Relaxed structures: Zr2Ti2C3N

The amount of Nb in Zr2Ti2C3N was varied, by putting it in place of one Ti atom (next to 6 C) in cells of 32 and 16 atoms. In each cell the atoms and the lattice relaxed.

Zr2Ti2C3N (R3m), relaxed in PBEsol (VASP):
{"group": "R3m", "cell": {"a": 3.169, "c": 30.822}, "sites": [["C", "3a", 0, 0, 0.2513], ["C", "3a", 0, 0, 0.5056], ["C", "3a", 0, 0, 0.7485], ["N", "3a", 0, 0, 0.9953], ["Ti", "3a", 0, 0, 0.6213], ["Ti", "3a", 0, 0, 0.8774], ["Zr", "3a", 0, 0, 0.128], ["Zr", "3a", 0, 0, 0.3726]]}

Nb substituting for Ti (next to 6 C) in Zr2Ti2C3N (R3m), 12.5% Nb, relaxed in r2SCAN (VASP):
{"group": "R3m", "cell": {"a": 6.402, "c": 31.154}, "sites": [["C", "3a", 0, 0, 0.2518], ["C", "3a", 0, 0, 0.4948], ["C", "3a", 0, 0, 0.7484], ["C", "9b", 0.0001, 0.5001, 0.2518], ["C", "9b", 0.0015, 0.5008, 0.4951], ["C", "9b", 0.1678, 0.3356, 0.0815], ["N", "3a", 0, 0, 0.0041], ["N", "9b", 0.1672, 0.3344, 0.3375], ["Nb", "3a", 0, 0, 0.1226], ["Ti", "3a", 0, 0, 0.379], ["Ti", "9b", 0.0007, 0.5003, 0.1227], ["Ti", "9b", 0.0025, 0.5012, 0.3784], ["Zr", "3a", 0, 0, 0.6271], ["Zr", "3a", 0, 0, 0.872], ["Zr", "9b", 0.0002, 0.5001, 0.6272], ["Zr", "9b", 0.167, 0.334, 0.2057]]}

Nb substituting for Ti (next to 6 C) in Zr2Ti2C3N (R3m), 12.5% Nb, relaxed in PBEsol (VASP):
{"group": "R3m", "cell": {"a": 6.35, "c": 30.885}, "sites": [["C", "3a", 0, 0, 0.2516], ["C", "3a", 0, 0, 0.4946], ["C", "3a", 0, 0, 0.7487], ["C", "9b", 0.0001, 0.5, 0.2516], ["C", "9b", 0.0019, 0.5009, 0.4949], ["C", "9b", 0.168, 0.3359, 0.0817], ["N", "3a", 0, 0, 0.0045], ["N", "9b", 0.1671, 0.3343, 0.3378], ["Nb", "3a", 0, 0, 0.1223], ["Ti", "3a", 0, 0, 0.3787], ["Ti", "9b", 0.0005, 0.5003, 0.1225], ["Ti", "9b", 0.0023, 0.5012, 0.3782], ["Zr", "3a", 0, 0, 0.6274], ["Zr", "3a", 0, 0, 0.8721], ["Zr", "9b", 0.0001, 0.5001, 0.6276], ["Zr", "9b", 0.167, 0.3339, 0.2057]]}

Nb substituting for Ti (next to 6 C) in Zr2Ti2C3N (R3m), 25% Nb, relaxed in r2SCAN (VASP):
16
Lattice="1.6032 2.7768 0 -1.6032 2.7768 0 0 1.8512 20.8012" pbc="T T T"
Zr 0 1.851 1.194
C 0 3.702 2.519
Zr 0 5.554 3.944
C 0 1.851 5.317
Nb 0 3.702 6.59
C 0 5.554 7.887
Ti 0 1.851 9.027
N 0 3.702 10.299
Zr 0 5.554 11.661
C 0 1.851 12.968
Zr 0 3.702 14.407
C 0 5.554 15.771
Ti 0 1.851 16.97
C 0 3.702 18.24
Ti 0 5.554 19.365
N 0 1.851 20.652

Nb substituting for Ti (next to 6 C) in Zr2Ti2C3N (R3m), 25% Nb, relaxed in PBEsol (VASP):
16
Lattice="1.5901 2.7542 0 -1.5901 2.7542 0 0 1.8361 20.6281" pbc="T T T"
Zr 0 1.836 1.17
C 0 3.672 2.499
Zr 0 5.508 3.905
C 0 1.836 5.276
Nb 0 3.672 6.54
C 0 5.508 7.821
Ti 0 1.836 8.964
N 0 3.672 10.207
Zr 0 5.508 11.559
C 0 1.836 12.869
Zr 0 3.672 14.289
C 0 5.508 15.649
Ti 0 1.836 16.837
C 0 3.672 18.079
Ti 0 5.508 19.208
N 0 1.836 20.466
